Relaxed structures from a DFT study of W on Mo's site in MoSe2 (P63/mmc)

They can include metastable forms and reference structures, such as a clean host or a free molecule. Learned potentials proposed many of the starting structures, and made any amorphous part.

A periodic cell (Mo17Se36W), relaxed in r2SCAN+rVV10:
54
Lattice="9.916 0 0 4.958 8.5875 0 0 0 13.0926" pbc="T T T"
Se 1.654 0.94 1.613
Se 4.958 0.942 1.615
Se 8.262 0.943 1.614
Se 3.307 3.804 1.616
Se 6.609 3.805 1.614
Se 9.917 3.803 1.618
Se 4.957 6.663 1.614
Se 8.262 6.664 1.618
Se 11.569 6.665 1.616
Mo 3.303 1.891 3.273
Mo 6.602 1.893 3.273
W 9.914 1.894 3.271
Mo 4.953 4.753 3.274
Mo 8.256 4.751 3.274
Mo 11.567 4.755 3.275
Mo 6.603 7.612 3.273
Mo 9.911 7.615 3.274
Mo 13.215 7.612 3.273
Se 1.653 0.94 4.932
Se 4.958 0.942 4.931
Se 8.263 0.944 4.931
Se 3.308 3.803 4.931
Se 6.609 3.804 4.933
Se 9.918 3.806 4.934
Se 4.957 6.663 4.932
Se 8.262 6.665 4.929
Se 11.57 6.666 4.931
Se 3.303 1.893 8.162
Se 6.608 1.893 8.162
Se 9.914 1.893 8.162
Se 4.955 4.756 8.162
Se 8.261 4.756 8.162
Se 11.566 4.756 8.162
Se 6.608 7.618 8.162
Se 9.914 7.618 8.162
Se 13.219 7.619 8.162
Mo 1.656 0.944 9.819
Mo 4.961 0.944 9.819
Mo 8.266 0.944 9.819
Mo 3.308 3.806 9.819
Mo 6.613 3.806 9.819
Mo 9.919 3.806 9.819
Mo 4.961 6.669 9.819
Mo 8.267 6.669 9.819
Mo 11.572 6.669 9.819
Se 3.303 1.893 11.477
Se 6.609 1.893 11.477
Se 9.914 1.892 11.477
Se 4.956 4.755 11.477
Se 8.261 4.755 11.477
Se 11.567 4.755 11.477
Se 6.609 7.618 11.477
Se 9.914 7.617 11.477
Se 13.219 7.618 11.477

A periodic cell (Mo37Se76W), relaxed in r2SCAN+rVV10:
114
Lattice="-11.5687 -8.5875 0 -13.2214 5.725 0 -6.6107 0 -13.0926" pbc="T T T"
Se -16.531 -7.632 -11.478
Se -24.794 -4.77 -11.479
Se -21.489 -4.77 -11.481
Se -18.18 -4.775 -11.479
Se -14.872 -4.769 -11.481
Se -26.446 -1.907 -11.479
Se -23.14 -1.908 -11.479
Se -19.833 -1.912 -11.479
Se -16.527 -1.911 -11.479
Se -13.22 -1.907 -11.479
Se -9.915 -1.908 -11.479
Se -24.79 0.955 -11.479
Se -21.486 0.952 -11.479
Se -18.18 0.951 -11.479
Se -14.875 0.953 -11.479
Se -11.568 0.956 -11.479
Se -8.261 0.956 -11.478
Se -19.833 3.812 -11.481
Se -16.531 3.816 -11.479
W -18.18 -6.679 -9.818
Mo -14.875 -6.675 -9.819
Mo -26.446 -3.815 -9.819
Mo -23.14 -3.815 -9.819
Mo -19.836 -3.819 -9.819
Mo -16.524 -3.819 -9.819
Mo -13.22 -3.815 -9.819
Mo -24.792 -0.953 -9.819
Mo -21.485 -0.956 -9.819
Mo -18.179 -0.957 -9.82
Mo -14.875 -0.955 -9.819
Mo -11.567 -0.953 -9.819
Mo -8.26 -0.957 -9.819
Mo -23.137 1.91 -9.819
Mo -19.832 1.906 -9.819
Mo -16.528 1.908 -9.819
Mo -13.221 1.909 -9.819
Mo -9.917 1.913 -9.819
Mo -18.184 4.769 -9.819
Se -16.531 -7.632 -8.16
Se -21.489 -4.77 -8.158
Se -18.18 -4.775 -8.16
Se -14.871 -4.769 -8.158
Se -11.568 -4.77 -8.159
Se -26.445 -1.907 -8.159
Se -23.14 -1.908 -8.159
Se -19.833 -1.912 -8.16
Se -16.527 -1.911 -8.159
Se -13.22 -1.907 -8.159
Se -9.915 -1.908 -8.159
Se -21.485 0.952 -8.159
Se -18.18 0.951 -8.16
Se -14.875 0.953 -8.16
Se -11.568 0.956 -8.159
Se -8.261 0.955 -8.16
Se -19.833 3.812 -8.158
Se -16.53 3.817 -8.16
Se -13.225 3.817 -8.16
Se -18.179 -6.679 -4.933
Se -14.873 -6.679 -4.933
Se -11.568 -6.679 -4.933
Se -23.137 -3.816 -4.933
Se -19.831 -3.816 -4.933
Se -16.526 -3.816 -4.933
Se -13.221 -3.816 -4.933
Se -9.915 -3.816 -4.933
Se -21.484 -0.954 -4.933
Se -18.179 -0.954 -4.933
Se -14.873 -0.953 -4.933
Se -11.568 -0.953 -4.933
Se -8.263 -0.953 -4.933
Se -4.958 -0.954 -4.933
Se -19.831 1.909 -4.933
Se -16.526 1.909 -4.933
Se -13.221 1.909 -4.933
Se -9.915 1.909 -4.933
Se -14.873 4.771 -4.933
Mo -13.221 -7.633 -3.273
Mo -21.485 -4.771 -3.273
Mo -18.179 -4.771 -3.273
Mo -14.874 -4.771 -3.273
Mo -11.568 -4.771 -3.273
Mo -8.263 -4.771 -3.273
Mo -23.137 -1.908 -3.273
Mo -19.831 -1.908 -3.273
Mo -16.526 -1.908 -3.273
Mo -13.221 -1.908 -3.273
Mo -9.916 -1.908 -3.273
Mo -6.61 -1.908 -3.273
Mo -18.179 0.954 -3.273
Mo -14.874 0.954 -3.273
Mo -11.568 0.954 -3.273
Mo -8.263 0.954 -3.273
Mo -4.958 0.954 -3.273
Mo -16.526 3.817 -3.273
Mo -13.221 3.817 -3.273
Se -14.873 -6.678 -1.613
Se -11.568 -6.678 -1.613
Se -23.137 -3.816 -1.613
Se -19.831 -3.816 -1.613
Se -16.526 -3.816 -1.613
Se -13.22 -3.816 -1.613
Se -9.915 -3.816 -1.613
Se -6.61 -3.816 -1.613
Se -21.483 -0.953 -1.613
Se -18.178 -0.953 -1.613
Se -14.873 -0.953 -1.613
Se -11.568 -0.953 -1.613
Se -8.262 -0.953 -1.613
Se -4.957 -0.954 -1.613
Se -16.526 1.909 -1.613
Se -13.221 1.909 -1.613
Se -9.915 1.909 -1.613
Se -6.61 1.909 -1.613
Se -14.873 4.772 -1.613

A periodic cell (Mo17Se36W), relaxed in HSE06:
54
Lattice="9.916 0 0 4.958 8.5875 0 0 0 13.0926" pbc="T T T"
Se 1.653 0.939 1.634
Se 4.957 0.941 1.637
Se 8.26 0.942 1.635
Se 3.306 3.803 1.637
Se 6.608 3.804 1.636
Se 9.916 3.802 1.64
Se 4.955 6.662 1.636
Se 8.261 6.663 1.639
Se 11.568 6.664 1.637
Mo 3.303 1.891 3.273
Mo 6.602 1.894 3.273
W 9.914 1.894 3.271
Mo 4.954 4.753 3.274
Mo 8.256 4.751 3.274
Mo 11.567 4.755 3.275
Mo 6.603 7.612 3.273
Mo 9.911 7.615 3.274
Mo 13.215 7.612 3.273
Se 1.652 0.939 4.91
Se 4.957 0.941 4.909
Se 8.262 0.943 4.909
Se 3.307 3.802 4.91
Se 6.608 3.803 4.911
Se 9.916 3.805 4.913
Se 4.955 6.662 4.91
Se 8.261 6.664 4.908
Se 11.568 6.665 4.91
Se 3.304 1.894 8.184
Se 6.61 1.894 8.184
Se 9.915 1.894 8.183
Se 4.957 4.757 8.183
Se 8.262 4.756 8.184
Se 11.568 4.757 8.184
Se 6.61 7.619 8.184
Se 9.915 7.619 8.183
Se 13.22 7.619 8.184
Mo 1.656 0.944 9.819
Mo 4.961 0.944 9.819
Mo 8.266 0.944 9.819
Mo 3.308 3.806 9.819
Mo 6.613 3.806 9.819
Mo 9.919 3.806 9.819
Mo 4.961 6.669 9.819
Mo 8.267 6.669 9.819
Mo 11.571 6.669 9.819
Se 3.304 1.894 11.455
Se 6.61 1.894 11.455
Se 9.915 1.893 11.455
Se 4.957 4.756 11.455
Se 8.262 4.756 11.455
Se 11.568 4.756 11.455
Se 6.61 7.619 11.455
Se 9.915 7.619 11.455
Se 13.22 7.619 11.455

A periodic cell (Mo17Se36W), relaxed in DD-RSH-CAM:
54
Lattice="9.916 0 0 4.958 8.5875 0 0 0 13.0926" pbc="T T T"
Se 1.653 0.939 1.633
Se 4.957 0.941 1.636
Se 8.261 0.943 1.635
Se 3.306 3.803 1.637
Se 6.608 3.804 1.635
Se 9.916 3.802 1.639
Se 4.955 6.662 1.635
Se 8.261 6.663 1.638
Se 11.568 6.665 1.636
Mo 3.303 1.891 3.273
Mo 6.602 1.893 3.273
W 9.914 1.894 3.271
Mo 4.954 4.753 3.274
Mo 8.256 4.751 3.274
Mo 11.567 4.755 3.275
Mo 6.603 7.612 3.273
Mo 9.911 7.615 3.274
Mo 13.215 7.612 3.273
Se 1.652 0.94 4.911
Se 4.957 0.941 4.91
Se 8.262 0.943 4.91
Se 3.307 3.803 4.911
Se 6.608 3.803 4.912
Se 9.916 3.805 4.914
Se 4.956 6.662 4.911
Se 8.261 6.664 4.909
Se 11.569 6.665 4.911
Se 3.304 1.894 8.183
Se 6.61 1.894 8.183
Se 9.915 1.894 8.183
Se 4.957 4.756 8.183
Se 8.262 4.756 8.183
Se 11.567 4.756 8.183
Se 6.609 7.619 8.183
Se 9.915 7.619 8.183
Se 13.22 7.619 8.183
Mo 1.656 0.944 9.819
Mo 4.961 0.944 9.819
Mo 8.266 0.944 9.819
Mo 3.308 3.806 9.819
Mo 6.613 3.806 9.819
Mo 9.919 3.806 9.819
Mo 4.961 6.669 9.819
Mo 8.267 6.669 9.819
Mo 11.572 6.669 9.819
Se 3.304 1.893 11.456
Se 6.61 1.894 11.456
Se 9.915 1.893 11.456
Se 4.957 4.756 11.456
Se 8.262 4.756 11.456
Se 11.568 4.756 11.456
Se 6.61 7.618 11.456
Se 9.915 7.618 11.456
Se 13.22 7.619 11.456
